Orthorhombic Sr2InAs2 from first principles

The starting structure is a calculated one from the Alexandria database (agm005968294).

Method
Our DFT code relaxed the cell in PBEsol, with our DFT code's soft PAW datasets, plane waves to 420 eV, Gaussian smearing of 0.1 eV.

Computing times, on virtual CPUs of a shared AMD EPYC server
Method | k-points | One run
PBEsol (our DFT code) | 7×4×7 | 1.9 min on 1 CPU
r2SCAN (VASP) | 7×4×7 | not given
MVS (VASP) | 7×4×7 | not given
HSE06 (VASP) | 4×2×4 | not given
HSE06 (our DFT code) | 4×2×4 | 97 s on 2 CPUs
One run is the wall time to compute the 10-atom cell from scratch, at fixed geometry with those k-points, plus any analysis of its bands, orbitals and charges, which differs between methods.

The density of states is a broadened average over interpolated bands, and can be 20% or more from the value at the Fermi level itself.

Structure
The crystal is orthorhombic (Cmc21). Its primitive cell in fractional coordinates:
a, b, c = 4.307, 8.381, 8.526 Å; α, β, γ = 90°, 104.63°, 90°
As 0.8153 0.7412 0.6306
As 0.1847 0.2412 0.3694
As 0.5527 0.71 0.1053
As 0.4474 0.21 0.8947
Sr 0.9588 0.4988 0.9177
Sr 0.0412 0.9988 0.0823
Sr 0.8056 0.1243 0.6112
Sr 0.1944 0.6243 0.3888
In 0.5979 0.3411 0.1958
In 0.4021 0.8411 0.8042

Properties
Formation energy (eV/atom): PBEsol gives −0.836
Volume per atom (Å³): PBEsol gives 29.78
Density of states at E_F (states/eV per atom): PBEsol gives 0.34
Highest phonon at Γ (cm⁻¹): PBEsol gives 177

It has no band gap in PBEsol. With 10×5×10 k-points in place of 7×4×7, PBEsol gives a density of states at E_F of 0.27 states/eV per atom. The machine-learned potential SevenNet-l3i5 has no result, as it relaxes the parent to another structure.

Stability
At 0 K, PBEsol finds it unstable against strain.